Crystal record: ZrTaSi2 (P4/mmm)

This crystal was derived from ZrTaC2 (P4/mmm; itself made from TaC by substitution) by replacing C by Si.

Structure relaxed by r2SCAN in the program VASP. Also run on that structure: all-electron PBE (FLEUR). Relaxed separately: PBEsol (VASP) and the machine-learned potential MACE-MPA-0.

Computing times, on virtual CPUs of a shared server
Method | k-points | One run
r2SCAN (VASP) | 11×11×8 | not given
r2SCAN (GPAW) | 11×11×8 | 1.8 min on 4 CPUs
PBEsol (VASP) | 11×11×8 | not given
PBE (FLEUR) | 11×11×8 | not given
r2SCAN+rVV10 (VASP) | 11×11×8 | not given
MACE-MPA-0 | n/a | under 1 s on 1 CPU
One run is the wall time to compute the 4-atom cell from scratch, at fixed geometry with those k-points, plus any analysis of its bands, orbitals and charges, which differs between methods.

The density of states is a broadened average over interpolated bands, and can be 20% or more from the value at the Fermi level itself. The Fermi velocity is from interpolated bands, which at times puts it 10 to 20% too low.

Tetragonal, P4/mmm (No. 123), with a = 3.722 Å, c = 5.235 Å
Si 1b (0, 0, 1/2), 1c (1/2, 1/2, 0)
Zr 1d (1/2, 1/2, 1/2)
Ta 1a (0, 0, 0)

Property | Method and value
Formation energy (eV/atom) | r2SCAN gives −0.377, PBEsol gives −0.398, MACE-MPA-0 gives −0.408
Volume per atom (Å³) | r2SCAN gives 18.13, PBEsol gives 17.69, MACE-MPA-0 gives 17.93
Bulk modulus (GPa) | MACE-MPA-0 gives 130
Density of states at E_F (states/eV per atom) | r2SCAN gives 0.48, PBEsol gives 0.53, PBE gives 0.53
Mean Fermi velocity (10⁵ m/s) | r2SCAN gives 5.0, PBEsol gives 4.4, PBE gives 4.5

It has no band gap in r2SCAN, and the states at the Fermi level are mainly Ta d and Zr d.

At 0 K, MACE-MPA-0 finds no imaginary vibration in a supercell of 32 atoms.